Computed properties of Pd2NiSb6 (P-31m)

The starting structure is a calculated one from the Alexandria database (agm005712439).

The geometry is from r2SCAN (our DFT code, 500 eV cutoff) under symmetry constraints. Values from PBEsol (our DFT code) and the machine-learned potential MACE-MPA-0 follow a separate relaxation.

Computing times, on virtual CPUs of a shared AMD EPYC server
Method | k-points | One run
r2SCAN (our DFT code) | 6×6×6 | 79 s on 1 CPU
r2SCAN (VASP) | 6×6×6 | not given
PBEsol (our DFT code) | 6×6×6 | 52 s on 1 CPU
r2SCAN (our DFT code, second run) | 6×6×6 | 59 s on 1 CPU
HSE06 (our DFT code) | 6×6×6 | 1.9 min on 8 CPUs
MACE-MPA-0 | n/a | under 1 s on 1 CPU
PBEsol+DMFT (w2dynamics) | 6×6×6 | not given
One run is the wall time to compute the 9-atom cell from scratch, at fixed geometry with those k-points, plus any analysis of its bands, orbitals and charges, which differs between methods. DMFT's k-points and times are for primitive cells, which can have fewer atoms, and one run covers its bands and all the iterations of its loop.

The properties listed below are for a state with no moment on Ni. The density of states is a broadened average over interpolated bands, and can be 20% or more from the value at the Fermi level itself.

The crystal is trigonal (P-31m). Its primitive cell in JSON:
{"lattice_angstrom": [[6.6678, 0.0, 0.0], [-3.3339, 5.7745, 0.0], [0.0, 0.0, 5.422]], "species": ["Ni", "Pd", "Pd", "Sb", "Sb", "Sb", "Sb", "Sb", "Sb"], "fractional": [[0.0, 0.0, 0.0], [0.3333, 0.6667, 0.5], [0.6667, 0.3333, 0.5], [0.3522, 0.0, 0.207], [0.6478, 0.0, 0.793], [0.0, 0.3522, 0.207], [0.0, 0.6478, 0.793], [0.6478, 0.6478, 0.207], [0.3522, 0.3522, 0.793]]}

Property | Method and value
Formation energy (eV/atom) | r2SCAN gives −0.219, PBEsol gives −0.250, MACE-MPA-0 gives −0.233
Volume per atom (Å³) | r2SCAN gives 23.20, PBEsol gives 22.64, MACE-MPA-0 gives 23.99
Bulk modulus (GPa) | PBEsol gives 93, MACE-MPA-0 gives 77
Density of states at E_F (states/eV per atom) | r2SCAN gives 0.36, PBEsol gives 0.40
Shear modulus (GPa) | PBEsol gives 40, MACE-MPA-0 gives 30

It has no band gap in r2SCAN. It has none in HSE06 either. Dynamical mean-field theory (PBEsol+DMFT in w2dynamics; U = 8.5 eV and J = 0.93 eV on Ni d; U = 5.1 eV and J = 0.7 eV on Pd d; a static U of 2 eV on Sb p) describes the paramagnet at 600 K. Such results depend on U and J, and some true Mott insulators stay metals. The paramagnet is a Fermi liquid. It has a mass enhancement of 1.0 and no large unscreened d moment.

At 0 K, PBEsol finds no imaginary vibration at the zone centre.